Relaxed structures: TaB2

In TaB2, every B atom was replaced by C or P. Each began in the structure of TaB2, and the atoms and the lattice relaxed within its symmetry.

TaC2 (P6/mmm), unstable to distortion according to a learned potential, relaxed in HSE06 (our DFT code):
{"group": "P6/mmm", "cell": {"a": 3.211, "c": 3.022}, "sites": [["C", "2d", "1/3", "2/3", 0.5], ["Ta", "1a", 0, 0, 0]]}

TaC2 (P6/mmm), unstable to distortion according to a learned potential, relaxed in HSEsol (our DFT code):
{"group": "P6/mmm", "cell": {"a": 3.184, "c": 3.011}, "sites": [["C", "2d", "1/3", "2/3", 0.5], ["Ta", "1a", 0, 0, 0]]}

TaC2 (P6/mmm), unstable to distortion according to a learned potential, relaxed in rev-vdW-DF2 (CP2K):
{"group": "P6/mmm", "cell": {"a": 3.213, "c": 3.021}, "sites": [["C", "2d", "1/3", "2/3", 0.5], ["Ta", "1a", 0, 0, 0]]}

TaP2 (P6/mmm), unstable to distortion according to a learned potential, relaxed in PBEsol (our DFT code):
{"group": "P6/mmm", "cell": {"a": 4.145, "c": 2.879}, "sites": [["P", "2d", "1/3", "2/3", 0.5], ["Ta", "1a", 0, 0, 0]]}

TaP2 (P6/mmm), unstable to distortion according to a learned potential, relaxed in r2SCAN (VASP):
{"group": "P6/mmm", "cell": {"a": 4.167, "c": 2.914}, "sites": [["P", "2d", "1/3", "2/3", 0.5], ["Ta", "1a", 0, 0, 0]]}

TaP2 (P6/mmm), unstable to distortion according to a learned potential, relaxed in HSE06 (our DFT code):
{"group": "P6/mmm", "cell": {"a": 4.132, "c": 2.922}, "sites": [["P", "2d", "1/3", "2/3", 0.5], ["Ta", "1a", 0, 0, 0]]}

TaP2 (P6/mmm), unstable to distortion according to a learned potential, relaxed in HSEsol (our DFT code):
{"group": "P6/mmm", "cell": {"a": 4.11, "c": 2.893}, "sites": [["P", "2d", "1/3", "2/3", 0.5], ["Ta", "1a", 0, 0, 0]]}

TaP2 (P6/mmm), unstable to distortion according to a learned potential, relaxed in rev-vdW-DF2 (CP2K):
{"group": "P6/mmm", "cell": {"a": 4.197, "c": 2.908}, "sites": [["P", "2d", "1/3", "2/3", 0.5], ["Ta", "1a", 0, 0, 0]]}

TaC2 (P6/mmm), held on the lattice of TaB2, relaxed in HSE06 (our DFT code):
{"group": "P6/mmm", "cell": {"a": 3.087, "c": 3.295}, "sites": [["C", "2d", "1/3", "2/3", 0.5], ["Ta", "1a", 0, 0, 0]]}

TaC2 (P6/mmm), held on the lattice of TaB2, relaxed in HSEsol (our DFT code):
{"group": "P6/mmm", "cell": {"a": 3.077, "c": 3.272}, "sites": [["C", "2d", "1/3", "2/3", 0.5], ["Ta", "1a", 0, 0, 0]]}

TaC2 (P6/mmm), held on the lattice of TaB2, relaxed in rev-vdW-DF2 (CP2K):
{"group": "P6/mmm", "cell": {"a": 3.084, "c": 3.319}, "sites": [["C", "2d", "1/3", "2/3", 0.5], ["Ta", "1a", 0, 0, 0]]}
